K5MnO4 (Pmn21)

The starting structure is that of Na5MnO4 (Pmn21), with Na replaced by K.

Method
VASP relaxed the atoms and the lattice in PBE+U, with PBE PAW potentials (O, K_sv, Mn_pv), a 520 eV cutoff, Gaussian smearing of 0.05 eV, U = 3.9 eV on Mn d and 3×3×4 k-points along the computed cell's own vectors. r2SCAN was run once at that geometry, with no U, from the same starting spins. The spins are collinear and spin–orbit coupling is left out, so no moment has an orbital part. An atom's moment is the part within a sphere round it, so the atoms' moments needn't add up to the cell's. In a test, such moments on V to Ni lay typically 0.2 to 0.4 μB from measured ordered moments. In a test, a search of spin orders like the one below ended with antiparallel spins for three in four known antiferromagnets, and with parallel ones for seven in eight ferromagnets.

Computing times, on virtual CPUs of a shared server
Method | k-points | Work | Runs | Total CPU time
PBE+U (VASP) | 3×3×4 | 1 cell of 20 atoms, relaxed | 3 | 49 min
r2SCAN (VASP) | 3×3×4 | 1 cell of 20 atoms, fixed geometry | 1 | 46 min
A total includes any relaxation, mostly from another method's geometry, and further runs for band edges, spin states, other properties or references, whose cells and meshes can differ.

The PBE+U formation energy is against the pure elements, each relaxed by the same method but with no U on Mn. It includes the fitted corrections of Wang et al. (2021) that the Materials Project uses: −0.687 eV for each O and −1.668 eV for each Mn. In a test on known compounds, such values lay typically 0.05 eV per atom from measured enthalpies, and over 0.18 in one case of ten. It doesn't show whether the crystal is stable against other compounds.

Structure
The crystal is orthorhombic (Pmn21). Its 20-atom cell in JSON:
{"lattice_angstrom": [[8.5181, 0.0, 0.0], [0.0, 6.9202, 0.0], [0.0, 0.0, 6.7031]], "species": ["O", "O", "O", "O", "O", "O", "O", "O", "K", "K", "K", "K", "K", "K", "K", "K", "K", "K", "Mn", "Mn"], "fractional": [[0.5, 0.9141, 0.6022], [0.0, 0.0859, 0.1022], [0.5, 0.2718, 0.2245], [0.0, 0.7282, 0.7245], [0.7086, 0.2642, 0.5876], [0.7914, 0.7358, 0.0876], [0.2086, 0.7358, 0.0876], [0.2914, 0.2642, 0.5876], [0.5, 0.6781, 0.2469], [0.0, 0.3219, 0.7469], [0.6974, 0.6169, 0.7425], [0.1974, 0.3831, 0.2425], [0.3026, 0.6169, 0.7425], [0.8026, 0.3831, 0.2425], [0.1835, 0.933, 0.4294], [0.8165, 0.933, 0.4294], [0.6835, 0.067, 0.9294], [0.3165, 0.067, 0.9294], [0.5, 0.183, 0.5001], [0.0, 0.817, 0.0001]]}

Spin moments in μB, in the same order of atoms:
PBE+U: −0.01 −0.01 0.00 0.00 0.00 0.00 0.00 0.00 0.00 0.00 0.00 0.00 0.00 0.00 0.00 0.00 0.00 0.00 3.79 3.79
r2SCAN: 0.03 0.03 0.04 0.04 0.04 0.04 0.04 0.04 0.00 0.00 0.00 0.00 0.00 0.00 0.00 0.00 0.00 0.00 3.59 3.59

Results
Net spin moment of the 20-atom cell: PBE+U gives 8.00 μB, r2SCAN gives 8.00 μB
Formation energy: PBE+U gives −1.573 eV/atom
Volume: PBE+U gives 19.76 Å³ per atom

In PBE+U the state given has parallel spins, and a gap at the computed k-points. Its spins started with sizes of 5 μB on Mn. The crystal was first relaxed from a start with parallel spins, and one other pattern of signs was then tried at that geometry. The first state is the one given. The other had antiparallel spins that cancel, and lay within 1 meV per atom of Mn of it, above or below. So small a difference leaves the true order open. The relaxation kept the symmetry of the atoms and their starting spins. Any distortions of under 0.02 Å were then averaged out.